Cubic YPd2Bi from first principles

This crystal was built from YPd2Bi (Fm-3m) by rearranging the Y and Bi atoms into a pattern of space group Pm-3m.

We optimised the atoms and lattice with plane-wave r2SCAN in VASP, keeping the symmetry. For comparison we relaxed it with PBEsol (VASP) and the machine-learned potential SevenNet-0.

Computing times, on virtual CPUs of a shared Intel Xeon server
Method | k-points | One run
r2SCAN (VASP) | 5×5×5 | not given
r2SCAN (GPAW) | 5×5×5 | 16 min on 8 CPUs
PBEsol (VASP) | 5×5×5 | not given
TPSS (VASP) | 5×5×5 | not given
MGGAC (VASP) | 5×5×5 | not given
SevenNet-0 | n/a | under 1 s on 1 CPU
PBEsol+DMFT (w2dynamics) | 6×6×6 | not given
One run is the wall time to compute the 16-atom cell from scratch, at fixed geometry with those k-points, plus any analysis of its bands, orbitals and charges, which differs between methods. DMFT's k-points and times are for primitive cells, which can have fewer atoms, and one run covers its bands and all the iterations of its loop.

A machine-learned potential finds that this structure, once disturbed, distorts and gains at least 6 meV per atom. The density of states is a broadened average over interpolated bands, and can be 20% or more from the value at the Fermi level itself.

The crystal is cubic (Pm-3m). Its primitive cell in fractional coordinates:
a, b, c = 6.978, 6.978, 6.978 Å; α, β, γ = 90°, 90°, 90°
Y 0 0 0
Y 0 0.5 0.5
Y 0.5 0 0.5
Y 0 0 0.5
Bi 0.5 0.5 0
Bi 0.5 0.5 0.5
Bi 0.5 0 0
Bi 0 0.5 0
Pd 0.7622 0.7622 0.2622
Pd 0.7622 0.2378 0.7378
Pd 0.2378 0.7622 0.7378
Pd 0.2378 0.2378 0.2622
Pd 0.2378 0.2378 0.7378
Pd 0.2378 0.7622 0.2622
Pd 0.7622 0.2378 0.2622
Pd 0.7622 0.7622 0.7378

At 0 K, SevenNet-0 finds it unstable, with imaginary vibration at the zone centre (down to 44i cm⁻¹). In r2SCAN another ordering, of space group Fm-3m, lies 116 meV/atom lower.

Formation energy (eV/atom): r2SCAN gives −0.654, PBEsol gives −0.648, SevenNet-0 gives −0.622
Volume per atom (Å³): r2SCAN gives 21.24, PBEsol gives 20.55, SevenNet-0 gives 21.69
Bulk modulus (GPa): SevenNet-0 gives 89
Density of states within 0.4 eV of E_F (states/eV per atom): r2SCAN gives 0.34, PBEsol gives 0.36

It has no band gap in r2SCAN. With 6×6×6 k-points in place of 5×5×5, r2SCAN gives a density of states within 0.4 eV of E_F of 0.37 states/eV per atom. Dynamical mean-field theory (PBEsol+DMFT in w2dynamics; U = 5.1 eV and J = 0.7 eV on Pd d) describes the paramagnet at 600 K. Such results depend on U and J. The paramagnet is a Fermi liquid. It has a mass enhancement of 1.0 and no large unscreened d moment.